Relaxed structures: Cd2Hg4S3Se3

Biaxial strain was applied to Cd2Hg4S3Se3 in the (100) plane. Positive strain is tensile. Indices refer to the conventional cell of the ordered crystal (Cm). On the tetragonal axes of the simpler crystal in which S and Se aren't told apart, (100) is of the type {001}. The atoms and the rest of the lattice relaxed, so that the only stress is the imposed one.

Cd2Hg4S3Se3 (Cm), relaxed in PBEsol (VASP):
{"group": "Cm", "cell": {"a": 18.437, "b": 4.248, "c": 8.495, "beta": 103.33}, "sites": [["Cd", "2a", 0.1711, 0.5, 0.837], ["Cd", "2a", 0.1735, 0.5, 0.3354], ["Hg", "2a", 0.0022, 0, 0.4998], ["Hg", "2a", 0.3295, 0, 0.6711], ["Hg", "2a", 0.3305, 0, 0.1591], ["Hg", "2a", 0.4935, 0.5, 0.9975], ["S", "2a", 0.2493, 0.5, 0.6268], ["S", "2a", 0.2509, 0.5, 0.1234], ["S", "2a", 0.4137, 0, 0.9566], ["Se", "2a", 0.0851, 0, 0.7974], ["Se", "2a", 0.0867, 0, 0.2882], ["Se", "2a", 0.4141, 0, 0.4576]]}

Cd2Hg4S3Se3 (Cm), relaxed in N12 (VASP):
{"group": "Cm", "cell": {"a": 18.524, "b": 4.261, "c": 8.52, "beta": 103.31}, "sites": [["Cd", "2a", 0.3261, 0, 0.6642], ["Cd", "2a", 0.3291, 0, 0.163], ["Hg", "2a", 0.0059, 0, 0.002], ["Hg", "2a", 0.1699, 0.5, 0.8412], ["Hg", "2a", 0.1705, 0.5, 0.3287], ["Hg", "2a", 0.4978, 0.5, 0.5008], ["S", "2a", 0.0863, 0.5, 0.0431], ["S", "2a", 0.2498, 0, 0.8772], ["S", "2a", 0.2511, 0, 0.3728], ["Se", "2a", 0.0862, 0.5, 0.5428], ["Se", "2a", 0.4126, 0.5, 0.7111], ["Se", "2a", 0.4147, 0.5, 0.203]]}

Cd2Hg4S3Se3 (Cm), relaxed in WC (SIESTA):
{"group": "Cm", "cell": {"a": 18.449, "b": 4.267, "c": 8.525, "beta": 103.39}, "sites": [["Cd", "2a", 0.1713, 0.5, 0.8376], ["Cd", "2a", 0.1742, 0.5, 0.3354], ["Hg", "2a", 0.003, 0, 0.4995], ["Hg", "2a", 0.3285, 0, 0.6714], ["Hg", "2a", 0.3299, 0, 0.1581], ["Hg", "2a", 0.4931, 0.5, 0.9976], ["S", "2a", 0.249, 0.5, 0.6271], ["S", "2a", 0.2511, 0.5, 0.1232], ["S", "2a", 0.4135, 0, 0.9564], ["Se", "2a", 0.0852, 0, 0.7983], ["Se", "2a", 0.0873, 0, 0.2875], ["Se", "2a", 0.414, 0, 0.4579]]}

Cd2Hg4S3Se3 (Cm), -0.8% biaxial strain in the (100) plane, relaxed in r2SCAN (VASP):
{"group": "Cm", "cell": {"a": 18.778, "b": 4.249, "c": 8.496, "beta": 103.08}, "sites": [["Cd", "2a", 0.1709, 0.5, 0.8373], ["Cd", "2a", 0.1733, 0.5, 0.3352], ["Hg", "2a", 0.0026, 0, 0.4997], ["Hg", "2a", 0.3296, 0, 0.6704], ["Hg", "2a", 0.3307, 0, 0.1602], ["Hg", "2a", 0.4933, 0.5, 0.9972], ["S", "2a", 0.249, 0.5, 0.6268], ["S", "2a", 0.2508, 0.5, 0.1234], ["S", "2a", 0.4135, 0, 0.9565], ["Se", "2a", 0.0852, 0, 0.7977], ["Se", "2a", 0.0867, 0, 0.2876], ["Se", "2a", 0.4144, 0, 0.458]]}

Cd2Hg4S3Se3 (Cm), -0.8% biaxial strain in the (100) plane, relaxed in PBEsol (VASP):
{"group": "Cm", "cell": {"a": 18.638, "b": 4.214, "c": 8.427, "beta": 103.08}, "sites": [["Cd", "2a", 0.1712, 0.5, 0.8372], ["Cd", "2a", 0.1733, 0.5, 0.3353], ["Hg", "2a", 0.0024, 0, 0.5], ["Hg", "2a", 0.3295, 0, 0.6708], ["Hg", "2a", 0.3306, 0, 0.1594], ["Hg", "2a", 0.4933, 0.5, 0.9973], ["S", "2a", 0.2492, 0.5, 0.6268], ["S", "2a", 0.2509, 0.5, 0.1235], ["S", "2a", 0.4136, 0, 0.9564], ["Se", "2a", 0.0852, 0, 0.7978], ["Se", "2a", 0.0865, 0, 0.2877], ["Se", "2a", 0.4143, 0, 0.4577]]}

Cd2Hg4S3Se3 (Cm), -0.8% biaxial strain in the (100) plane, relaxed in N12 (VASP):
{"group": "Cm", "cell": {"a": 18.714, "b": 4.227, "c": 8.451, "beta": 103.06}, "sites": [["Cd", "2a", 0.1708, 0.5, 0.837], ["Cd", "2a", 0.1739, 0.5, 0.3357], ["Hg", "2a", 0.0023, 0, 0.4992], ["Hg", "2a", 0.3296, 0, 0.6712], ["Hg", "2a", 0.3301, 0, 0.159], ["Hg", "2a", 0.494, 0.5, 0.998], ["S", "2a", 0.2489, 0.5, 0.6272], ["S", "2a", 0.2502, 0.5, 0.1227], ["S", "2a", 0.4137, 0, 0.9569], ["Se", "2a", 0.0853, 0, 0.7973], ["Se", "2a", 0.0873, 0, 0.2885], ["Se", "2a", 0.414, 0, 0.4573]]}

Cd2Hg4S3Se3 (Cm), -0.8% biaxial strain in the (100) plane, relaxed in WC (SIESTA):
{"group": "Cm", "cell": {"a": 18.671, "b": 4.233, "c": 8.455, "beta": 103.1}, "sites": [["Cd", "2a", 0.1712, 0.5, 0.8377], ["Cd", "2a", 0.1741, 0.5, 0.3357], ["Hg", "2a", 0.003, 0, 0.499], ["Hg", "2a", 0.3287, 0, 0.6718], ["Hg", "2a", 0.3298, 0, 0.1584], ["Hg", "2a", 0.4932, 0.5, 0.9973], ["S", "2a", 0.249, 0.5, 0.6273], ["S", "2a", 0.2509, 0.5, 0.1233], ["S", "2a", 0.4136, 0, 0.9567], ["Se", "2a", 0.0852, 0, 0.798], ["Se", "2a", 0.0872, 0, 0.2869], ["Se", "2a", 0.414, 0, 0.458]]}

Cd2Hg4S3Se3 (Cm), -1.6% biaxial strain in the (100) plane, relaxed in r2SCAN (VASP):
{"group": "Cm", "cell": {"a": 18.983, "b": 4.215, "c": 8.428, "beta": 102.83}, "sites": [["Cd", "2a", 0.1709, 0.5, 0.8374], ["Cd", "2a", 0.1731, 0.5, 0.3351], ["Hg", "2a", 0.0027, 0, 0.4997], ["Hg", "2a", 0.3296, 0, 0.6702], ["Hg", "2a", 0.3308, 0, 0.1605], ["Hg", "2a", 0.4932, 0.5, 0.997], ["S", "2a", 0.249, 0.5, 0.6268], ["S", "2a", 0.2508, 0.5, 0.1235], ["S", "2a", 0.4135, 0, 0.9564], ["Se", "2a", 0.0852, 0, 0.798], ["Se", "2a", 0.0866, 0, 0.2872], ["Se", "2a", 0.4146, 0, 0.4582]]}

Cd2Hg4S3Se3 (Cm), -1.6% biaxial strain in the (100) plane, relaxed in PBEsol (VASP):
{"group": "Cm", "cell": {"a": 18.837, "b": 4.18, "c": 8.359, "beta": 102.83}, "sites": [["Cd", "2a", 0.3268, 0, 0.6647], ["Cd", "2a", 0.3289, 0, 0.1627], ["Hg", "2a", 0.0068, 0, 0.0029], ["Hg", "2a", 0.1694, 0.5, 0.8402], ["Hg", "2a", 0.1704, 0.5, 0.3296], ["Hg", "2a", 0.4974, 0.5, 0.5], ["S", "2a", 0.0865, 0.5, 0.0437], ["S", "2a", 0.2491, 0, 0.8764], ["S", "2a", 0.2508, 0, 0.3732], ["Se", "2a", 0.0855, 0.5, 0.5421], ["Se", "2a", 0.4135, 0.5, 0.7128], ["Se", "2a", 0.4149, 0.5, 0.2018]]}

Cd2Hg4S3Se3 (Cm), -1.6% biaxial strain in the (100) plane, relaxed in N12 (VASP):
{"group": "Cm", "cell": {"a": 18.905, "b": 4.193, "c": 8.383, "beta": 102.82}, "sites": [["Cd", "2a", 0.3263, 0, 0.6647], ["Cd", "2a", 0.3293, 0, 0.1628], ["Hg", "2a", 0.0061, 0, 0.0019], ["Hg", "2a", 0.1696, 0.5, 0.8409], ["Hg", "2a", 0.1706, 0.5, 0.3291], ["Hg", "2a", 0.4976, 0.5, 0.5005], ["S", "2a", 0.0863, 0.5, 0.0434], ["S", "2a", 0.2496, 0, 0.8773], ["S", "2a", 0.2512, 0, 0.3729], ["Se", "2a", 0.0859, 0.5, 0.5425], ["Se", "2a", 0.4128, 0.5, 0.7116], ["Se", "2a", 0.4147, 0.5, 0.2024]]}

Cd2Hg4S3Se3 (Cm), -1.6% biaxial strain in the (100) plane, relaxed in WC (SIESTA):
{"group": "Cm", "cell": {"a": 18.882, "b": 4.198, "c": 8.387, "beta": 102.86}, "sites": [["Cd", "2a", 0.1712, 0.5, 0.8374], ["Cd", "2a", 0.1739, 0.5, 0.3353], ["Hg", "2a", 0.003, 0, 0.4995], ["Hg", "2a", 0.3287, 0, 0.6717], ["Hg", "2a", 0.33, 0, 0.1583], ["Hg", "2a", 0.4932, 0.5, 0.9975], ["S", "2a", 0.249, 0.5, 0.627], ["S", "2a", 0.2509, 0.5, 0.1232], ["S", "2a", 0.4136, 0, 0.9566], ["Se", "2a", 0.0853, 0, 0.7985], ["Se", "2a", 0.0871, 0, 0.2869], ["Se", "2a", 0.4141, 0, 0.458]]}

Cd2Hg4S3Se3 (Cm), -2.4% biaxial strain in the (100) plane, relaxed in r2SCAN (VASP):
{"group": "Cm", "cell": {"a": 19.185, "b": 4.181, "c": 8.359, "beta": 102.59}, "sites": [["Cd", "2a", 0.1709, 0.5, 0.8374], ["Cd", "2a", 0.173, 0.5, 0.335], ["Hg", "2a", 0.0029, 0, 0.4997], ["Hg", "2a", 0.3296, 0, 0.6701], ["Hg", "2a", 0.3309, 0, 0.1608], ["Hg", "2a", 0.4931, 0.5, 0.9968], ["S", "2a", 0.249, 0.5, 0.6268], ["S", "2a", 0.2508, 0.5, 0.1236], ["S", "2a", 0.4134, 0, 0.9564], ["Se", "2a", 0.0852, 0, 0.7982], ["Se", "2a", 0.0865, 0, 0.2868], ["Se", "2a", 0.4148, 0, 0.4583]]}

Cd2Hg4S3Se3 (Cm), -2.4% biaxial strain in the (100) plane, relaxed in PBEsol (VASP):
{"group": "Cm", "cell": {"a": 19.035, "b": 4.146, "c": 8.291, "beta": 102.59}, "sites": [["Cd", "2a", 0.171, 0.5, 0.8375], ["Cd", "2a", 0.1731, 0.5, 0.3351], ["Hg", "2a", 0.0028, 0, 0.4999], ["Hg", "2a", 0.3295, 0, 0.6702], ["Hg", "2a", 0.3307, 0, 0.1603], ["Hg", "2a", 0.493, 0.5, 0.997], ["S", "2a", 0.2491, 0.5, 0.6268], ["S", "2a", 0.251, 0.5, 0.1236], ["S", "2a", 0.4134, 0, 0.9563], ["Se", "2a", 0.0851, 0, 0.7985], ["Se", "2a", 0.0865, 0, 0.2866], ["Se", "2a", 0.4147, 0, 0.4582]]}

Cd2Hg4S3Se3 (Cm), -2.4% biaxial strain in the (100) plane, relaxed in N12 (VASP):
{"group": "Cm", "cell": {"a": 19.089, "b": 4.159, "c": 8.315, "beta": 102.58}, "sites": [["Cd", "2a", 0.1708, 0.5, 0.8382], ["Cd", "2a", 0.1735, 0.5, 0.3357], ["Hg", "2a", 0.0029, 0, 0.4991], ["Hg", "2a", 0.3293, 0, 0.6697], ["Hg", "2a", 0.3307, 0, 0.1599], ["Hg", "2a", 0.4934, 0.5, 0.9972], ["S", "2a", 0.2486, 0.5, 0.6274], ["S", "2a", 0.2505, 0.5, 0.1235], ["S", "2a", 0.4133, 0, 0.956], ["Se", "2a", 0.0853, 0, 0.7982], ["Se", "2a", 0.0872, 0, 0.287], ["Se", "2a", 0.4145, 0, 0.4579]]}

Cd2Hg4S3Se3 (Cm), -2.4% biaxial strain in the (100) plane, relaxed in WC (SIESTA):
{"group": "Cm", "cell": {"a": 19.09, "b": 4.164, "c": 8.319, "beta": 102.6}, "sites": [["Cd", "2a", 0.1711, 0.5, 0.8375], ["Cd", "2a", 0.1737, 0.5, 0.3356], ["Hg", "2a", 0.003, 0, 0.4991], ["Hg", "2a", 0.3289, 0, 0.672], ["Hg", "2a", 0.3299, 0, 0.1583], ["Hg", "2a", 0.4933, 0.5, 0.9974], ["S", "2a", 0.2491, 0.5, 0.6273], ["S", "2a", 0.2508, 0.5, 0.1232], ["S", "2a", 0.4137, 0, 0.9568], ["Se", "2a", 0.0852, 0, 0.7984], ["Se", "2a", 0.0871, 0, 0.2865], ["Se", "2a", 0.4142, 0, 0.458]]}

Cd2Hg4S3Se3 (Cm), -2.4% biaxial strain in the (100) plane, other dimensions held, relaxed in r2SCAN (VASP):
{"group": "Cm", "cell": {"a": 18.548, "b": 4.181, "c": 8.359, "beta": 103.03}, "sites": [["Cd", "2a", 0.171, 0.5, 0.8381], ["Cd", "2a", 0.1733, 0.5, 0.3346], ["Hg", "2a", 0.0039, 0, 0.4996], ["Hg", "2a", 0.329, 0, 0.6693], ["Hg", "2a", 0.3311, 0, 0.1624], ["Hg", "2a", 0.4919, 0.5, 0.9959], ["S", "2a", 0.2486, 0.5, 0.6264], ["S", "2a", 0.2513, 0.5, 0.1238], ["S", "2a", 0.4129, 0, 0.9559], ["Se", "2a", 0.0852, 0, 0.7992], ["Se", "2a", 0.0867, 0, 0.2852], ["Se", "2a", 0.4152, 0, 0.4595]]}

Cd2Hg4S3Se3 (Cm), -2.4% biaxial strain in the (100) plane, other dimensions held, relaxed in PBEsol (VASP):
{"group": "Cm", "cell": {"a": 18.414, "b": 4.146, "c": 8.291, "beta": 103.03}, "sites": [["Cd", "2a", 0.1711, 0.5, 0.8378], ["Cd", "2a", 0.1735, 0.5, 0.3352], ["Hg", "2a", 0.0034, 0, 0.4997], ["Hg", "2a", 0.3291, 0, 0.6699], ["Hg", "2a", 0.3307, 0, 0.1606], ["Hg", "2a", 0.4923, 0.5, 0.9967], ["S", "2a", 0.2489, 0.5, 0.6268], ["S", "2a", 0.2512, 0.5, 0.1238], ["S", "2a", 0.4132, 0, 0.956], ["Se", "2a", 0.0851, 0, 0.7991], ["Se", "2a", 0.0867, 0, 0.2858], ["Se", "2a", 0.4148, 0, 0.4586]]}

Cd2Hg4S3Se3 (Cm), -2.4% biaxial strain in the (100) plane, other dimensions held, relaxed in N12 (VASP):
{"group": "Cm", "cell": {"a": 18.499, "b": 4.159, "c": 8.315, "beta": 103.0}, "sites": [["Cd", "2a", 0.1706, 0.5, 0.8373], ["Cd", "2a", 0.174, 0.5, 0.3355], ["Hg", "2a", 0.0028, 0, 0.4993], ["Hg", "2a", 0.3292, 0, 0.6706], ["Hg", "2a", 0.3304, 0, 0.1592], ["Hg", "2a", 0.4934, 0.5, 0.9982], ["S", "2a", 0.2487, 0.5, 0.6272], ["S", "2a", 0.2506, 0.5, 0.1228], ["S", "2a", 0.4136, 0, 0.9563], ["Se", "2a", 0.0852, 0, 0.7982], ["Se", "2a", 0.0875, 0, 0.2877], ["Se", "2a", 0.4142, 0, 0.4577]]}

Cd2Hg4S3Se3 (Cm), -2.4% biaxial strain in the (100) plane, other dimensions held, relaxed in WC (SIESTA):
{"group": "Cm", "cell": {"a": 18.428, "b": 4.164, "c": 8.319, "beta": 103.08}, "sites": [["Cd", "2a", 0.1715, 0.5, 0.8394], ["Cd", "2a", 0.174, 0.5, 0.3348], ["Hg", "2a", 0.0052, 0, 0.4994], ["Hg", "2a", 0.3276, 0, 0.6693], ["Hg", "2a", 0.3306, 0, 0.1618], ["Hg", "2a", 0.4909, 0.5, 0.9951], ["S", "2a", 0.248, 0.5, 0.6266], ["S", "2a", 0.2516, 0.5, 0.1244], ["S", "2a", 0.4123, 0, 0.9552], ["Se", "2a", 0.0855, 0, 0.8007], ["Se", "2a", 0.0872, 0, 0.2829], ["Se", "2a", 0.4154, 0, 0.4604]]}
